Sr3ScFeO6 (R-3c)

The starting structure is that of Sr3ScNiO6 (R-3c), with Ni replaced by Fe.

Method
VASP relaxed the atoms and the lattice in PBE+U, with PBE PAW potentials (O, Sc_sv, Fe_pv, Sr_sv), a 520 eV cutoff, Gaussian smearing of 0.05 eV, U = 5.3 eV on Fe d and 4×4×4 k-points along the computed cell's own vectors. r2SCAN was run once at that geometry, with no U, from the same starting spins. The spins are collinear and spin–orbit coupling is left out, so no moment has an orbital part. An atom's moment is the part within a sphere round it, so the atoms' moments needn't add up to the cell's. In a test, such moments on V to Ni lay typically 0.2 to 0.4 μB from measured ordered moments. In a test, a search of spin orders like the one below ended with antiparallel spins for three in four known antiferromagnets, and with parallel ones for seven in eight ferromagnets.

Computing times, on virtual CPUs of a shared Intel Xeon server
Method | k-points | Work | Runs | Total CPU time
PBE+U (VASP) | 4×4×4 | 1 cell of 22 atoms, relaxed | 6 | 1.7 h
r2SCAN (VASP) | 4×4×4 | 1 cell of 22 atoms, fixed geometry | 1 | 40 min
A total includes any relaxation, mostly from another method's geometry, and further runs for band edges, spin states, other properties or references, whose cells and meshes can differ.

The PBE+U formation energy is against the pure elements, each relaxed by the same method but with no U on Fe. It includes the fitted corrections of Wang et al. (2021) that the Materials Project uses: −0.687 eV for each O and −2.256 eV for each Fe. In a test on known compounds, such values lay typically 0.05 eV per atom from measured enthalpies, and over 0.18 in one case of ten. It doesn't show whether the crystal is stable against other compounds.

Structure
The crystal is trigonal (R-3c). Its 22-atom cell in POSCAR format:
Sr3ScFeO6
1.0
4.9164 2.8385 3.6948
-4.9164 2.8385 3.6948
0 -5.6769 3.6948
O Sc Fe Sr
12 2 2 6
Direct
0.2879 0.0975 0.9656
0.0975 0.9656 0.2879
0.9656 0.2879 0.0975
0.5344 0.4025 0.2121
0.4025 0.2121 0.5344
0.2121 0.5344 0.4025
0.7121 0.9025 0.0344
0.9025 0.0344 0.7121
0.0344 0.7121 0.9025
0.4656 0.5975 0.7879
0.7879 0.4656 0.5975
0.5975 0.7879 0.4656
0.25 0.25 0.25
0.75 0.75 0.75
0 0 0
0.5 0.5 0.5
0.8853 0.6147 0.25
0.25 0.8853 0.6147
0.75 0.1147 0.3853
0.1147 0.3853 0.75
0.6147 0.25 0.8853
0.3853 0.75 0.1147

Spin moments in μB, in the same order of atoms:
PBE+U: 0.09 0.09 0.09 −0.09 −0.09 −0.09 0.09 0.09 0.09 −0.09 −0.09 −0.09 0.00 0.00 4.23 −4.23 0.00 0.00 0.00 0.00 0.00 0.00
r2SCAN: 0.12 0.12 0.12 −0.12 −0.12 −0.12 0.12 0.12 0.12 −0.12 −0.12 −0.12 0.00 0.00 4.06 −4.06 0.00 0.00 0.00 0.00 0.00 0.00

Results
Net spin moment of the 22-atom cell: PBE+U gives 0.00 μB, r2SCAN gives 0.00 μB
Formation energy: PBE+U gives −3.022 eV/atom
Volume: PBE+U gives 14.06 Å³ per atom

In PBE+U the state given has antiparallel spins that cancel, and a gap at the computed k-points. Its spins started with sizes of 5 μB on Fe. The crystal was first relaxed from a start with parallel spins, and one other pattern of signs was then tried at that geometry. That lay 2 meV per atom of Fe below the first state, so it was relaxed in its turn and is the one given. The first had parallel spins, with a net moment of 10.00 μB for this cell. So small a difference leaves the true order open. The relaxation kept the symmetry of the atoms and their starting spins. Any distortions of under 0.02 Å were then averaged out.